Relaxed structures: CrGe

In CrGe, every Ge atom was replaced by Ga, Sn or Pb. Each began in the structure of CrGe, and the atoms and the lattice relaxed within its symmetry.

CrGa (P213), not the ground state, unstable to distortion according to a learned potential, relaxed in PBEsol (VASP) (doubtful):
{"group": "P2_13", "cell": {"a": 4.709}, "sites": [["Cr", "4a", 0.1082, 0.1082, 0.1082], ["Ga", "4a", 0.098, 0.598, 0.902]]}

CrSn (P213), spin-polarized, not the ground state, relaxed in PBEsol (VASP):
{"group": "P2_13", "cell": {"a": 5.119}, "sites": [["Cr", "4a", 0.1099, 0.1099, 0.1099], ["Sn", "4a", 0.0921, 0.5921, 0.9079]]}

CrSn (P213), spin-polarized, not the ground state, relaxed in r2SCAN (VASP) (doubtful):
{"group": "P2_13", "cell": {"a": 5.393}, "sites": [["Cr", "4a", 0.1057, 0.1057, 0.1057], ["Sn", "4a", 0.0919, 0.5919, 0.9081]]}

CrPb (P213), spin-polarized, not the ground state, relaxed in PBEsol (VASP):
{"group": "P2_13", "cell": {"a": 5.469}, "sites": [["Cr", "4a", 0.1085, 0.1085, 0.1085], ["Pb", "4a", 0.0909, 0.5909, 0.9091]]}

CrPb (P213), spin-polarized, not the ground state, relaxed in r2SCAN (VASP):
{"group": "P2_13", "cell": {"a": 5.668}, "sites": [["Cr", "4a", 0.1009, 0.1009, 0.1009], ["Pb", "4a", 0.0933, 0.5933, 0.9067]]}

CrSn (P213), held on the lattice of CrGe, spin-polarized, relaxed in PBEsol (VASP):
{"group": "P2_13", "cell": {"a": 4.7}, "sites": [["Cr", "4a", 0.1064, 0.1064, 0.1064], ["Sn", "4a", 0.0948, 0.5948, 0.9052]]}

CrSn (P213), held on the lattice of CrGe, spin-polarized, relaxed in r2SCAN (VASP) (doubtful):
{"group": "P2_13", "cell": {"a": 4.808}, "sites": [["Cr", "4a", 0.106, 0.106, 0.106], ["Sn", "4a", 0.0929, 0.5929, 0.9071]]}
